Relaxed structures: Si3N4

Biaxial strain was applied to Si3N4 in the (111) plane. Positive strain is tensile. The atoms and the rest of the lattice relaxed, so that the only stress is the imposed one.

Si3N4 (Fd-3m), relaxed in HSE06 (VASP):
{"group": "Fd-3m", "origin": 2, "cell": {"a": 7.708}, "sites": [["N", "32e", 0.0074, 0.0074, 0.7426], ["Si", "8a", 0.125, 0.125, 0.125], ["Si", "16d", 0, 0, 0.5]]}

Si3N4 (Fd-3m), relaxed in revTPSS (VASP):
{"group": "Fd-3m", "origin": 2, "cell": {"a": 7.755}, "sites": [["N", "32e", 0.0074, 0.0074, 0.7426], ["Si", "8a", 0.125, 0.125, 0.125], ["Si", "16d", 0, 0, 0.5]]}

Si3N4 (Fd-3m), relaxed in TM (VASP):
{"group": "Fd-3m", "origin": 2, "cell": {"a": 7.734}, "sites": [["N", "32e", 0.0073, 0.0073, 0.7427], ["Si", "8a", 0.125, 0.125, 0.125], ["Si", "16d", 0, 0, 0.5]]}

Si3N4 (Fd-3m), -1.5% biaxial strain in the (111) plane, relaxed in HSE06 (VASP):
{"group": "R-3m", "cell": {"a": 5.368, "c": 13.397}, "sites": [["N", "6c", 0, 0, 0.2425], ["N", "18h", 0.0194, 0.5097, 0.7524], ["Si", "3a", 0, 0, 0], ["Si", "6c", 0, 0, 0.3744], ["Si", "9d", 0, 0.5, 0.5]]}

Si3N4 (Fd-3m), -1.5% biaxial strain in the (111) plane, relaxed in PBEsol (VASP):
{"group": "R-3m", "cell": {"a": 5.395, "c": 13.466}, "sites": [["N", "6c", 0, 0, 0.2425], ["N", "18h", 0.0194, 0.5097, 0.7524], ["Si", "3a", 0, 0, 0], ["Si", "6c", 0, 0, 0.3744], ["Si", "9d", 0, 0.5, 0.5]]}

Si3N4 (Fd-3m), -1.5% biaxial strain in the (111) plane, relaxed in r2SCAN (VASP):
{"group": "R-3m", "cell": {"a": 5.385, "c": 13.434}, "sites": [["N", "6c", 0, 0, 0.2426], ["N", "18h", 0.0192, 0.5096, 0.7523], ["Si", "3a", 0, 0, 0], ["Si", "6c", 0, 0, 0.3744], ["Si", "9d", 0, 0.5, 0.5]]}

Si3N4 (Fd-3m), -1.5% biaxial strain in the (111) plane, relaxed in TM (VASP):
{"group": "R-3m", "cell": {"a": 5.387, "c": 13.446}, "sites": [["N", "6c", 0, 0, 0.2427], ["N", "18h", 0.0192, 0.5096, 0.7523], ["Si", "3a", 0, 0, 0], ["Si", "6c", 0, 0, 0.3744], ["Si", "9d", 0, 0.5, 0.5]]}

Si3N4 (Fd-3m), +1.5% biaxial strain in the (111) plane, relaxed in HSE06 (VASP):
{"group": "R-3m", "cell": {"a": 5.532, "c": 13.306}, "sites": [["N", "6c", 0, 0, 0.2426], ["N", "18h", 0.0204, 0.5102, 0.7526], ["Si", "3a", 0, 0, 0], ["Si", "6c", 0, 0, 0.3755], ["Si", "9d", 0, 0.5, 0.5]]}

Si3N4 (Fd-3m), +1.5% biaxial strain in the (111) plane, relaxed in PBEsol (VASP):
{"group": "R-3m", "cell": {"a": 5.56, "c": 13.372}, "sites": [["N", "6c", 0, 0, 0.2426], ["N", "18h", 0.0204, 0.5102, 0.7526], ["Si", "3a", 0, 0, 0], ["Si", "6c", 0, 0, 0.3755], ["Si", "9d", 0, 0.5, 0.5]]}

Si3N4 (Fd-3m), +1.5% biaxial strain in the (111) plane, relaxed in r2SCAN (VASP):
{"group": "R-3m", "cell": {"a": 5.549, "c": 13.352}, "sites": [["N", "6c", 0, 0, 0.2427], ["N", "18h", 0.0203, 0.5101, 0.7526], ["Si", "3a", 0, 0, 0], ["Si", "6c", 0, 0, 0.3755], ["Si", "9d", 0, 0.5, 0.5]]}

Si3N4 (Fd-3m), +1.5% biaxial strain in the (111) plane, relaxed in TM (VASP):
{"group": "R-3m", "cell": {"a": 5.551, "c": 13.351}, "sites": [["N", "6c", 0, 0, 0.2427], ["N", "18h", 0.0201, 0.5101, 0.7526], ["Si", "3a", 0, 0, 0], ["Si", "6c", 0, 0, 0.3755], ["Si", "9d", 0, 0.5, 0.5]]}

Si3N4 (Fd-3m), +3% biaxial strain in the (111) plane, relaxed in HSE06 (VASP):
{"group": "R-3m", "cell": {"a": 5.614, "c": 13.265}, "sites": [["N", "6c", 0, 0, 0.2426], ["N", "18h", 0.021, 0.5105, 0.7528], ["Si", "3a", 0, 0, 0], ["Si", "6c", 0, 0, 0.3759], ["Si", "9d", 0, 0.5, 0.5]]}

Si3N4 (Fd-3m), +3% biaxial strain in the (111) plane, relaxed in PBEsol (VASP):
{"group": "R-3m", "cell": {"a": 5.642, "c": 13.33}, "sites": [["N", "6c", 0, 0, 0.2426], ["N", "18h", 0.021, 0.5105, 0.7528], ["Si", "3a", 0, 0, 0], ["Si", "6c", 0, 0, 0.376], ["Si", "9d", 0, 0.5, 0.5]]}

Si3N4 (Fd-3m), +3% biaxial strain in the (111) plane, relaxed in r2SCAN (VASP):
{"group": "R-3m", "cell": {"a": 5.631, "c": 13.315}, "sites": [["N", "6c", 0, 0, 0.2427], ["N", "18h", 0.021, 0.5105, 0.7528], ["Si", "3a", 0, 0, 0], ["Si", "6c", 0, 0, 0.3759], ["Si", "9d", 0, 0.5, 0.5]]}

Si3N4 (Fd-3m), +3% biaxial strain in the (111) plane, relaxed in revTPSS (VASP):
{"group": "R-3m", "cell": {"a": 5.648, "c": 13.345}, "sites": [["N", "6c", 0, 0, 0.2427], ["N", "18h", 0.0209, 0.5105, 0.7528], ["Si", "3a", 0, 0, 0], ["Si", "6c", 0, 0, 0.376], ["Si", "9d", 0, 0.5, 0.5]]}

Si3N4 (Fd-3m), +3% biaxial strain in the (111) plane, relaxed in TM (VASP):
{"group": "R-3m", "cell": {"a": 5.633, "c": 13.308}, "sites": [["N", "6c", 0, 0, 0.2427], ["N", "18h", 0.0207, 0.5104, 0.7528], ["Si", "3a", 0, 0, 0], ["Si", "6c", 0, 0, 0.376], ["Si", "9d", 0, 0.5, 0.5]]}

Si3N4 (Fd-3m), +3% biaxial strain in the (111) plane, other dimensions held, relaxed in HSE06 (VASP):
{"group": "R-3m", "cell": {"a": 5.614, "c": 13.35}, "sites": [["N", "6c", 0, 0, 0.2426], ["N", "18h", 0.0211, 0.5106, 0.7528], ["Si", "3a", 0, 0, 0], ["Si", "6c", 0, 0, 0.3757], ["Si", "9d", 0, 0.5, 0.5]]}

Si3N4 (Fd-3m), +3% biaxial strain in the (111) plane, other dimensions held, relaxed in PBEsol (VASP):
{"group": "R-3m", "cell": {"a": 5.642, "c": 13.417}, "sites": [["N", "6c", 0, 0, 0.2426], ["N", "18h", 0.0211, 0.5106, 0.7528], ["Si", "3a", 0, 0, 0], ["Si", "6c", 0, 0, 0.3758], ["Si", "9d", 0, 0.5, 0.5]]}

Si3N4 (Fd-3m), +3% biaxial strain in the (111) plane, other dimensions held, relaxed in r2SCAN (VASP):
{"group": "R-3m", "cell": {"a": 5.631, "c": 13.391}, "sites": [["N", "6c", 0, 0, 0.2427], ["N", "18h", 0.021, 0.5105, 0.7528], ["Si", "3a", 0, 0, 0], ["Si", "6c", 0, 0, 0.3757], ["Si", "9d", 0, 0.5, 0.5]]}

Si3N4 (Fd-3m), +3% biaxial strain in the (111) plane, other dimensions held, relaxed in TM (VASP):
{"group": "R-3m", "cell": {"a": 5.633, "c": 13.397}, "sites": [["N", "6c", 0, 0, 0.2426], ["N", "18h", 0.0208, 0.5104, 0.7527], ["Si", "3a", 0, 0, 0], ["Si", "6c", 0, 0, 0.3758], ["Si", "9d", 0, 0.5, 0.5]]}
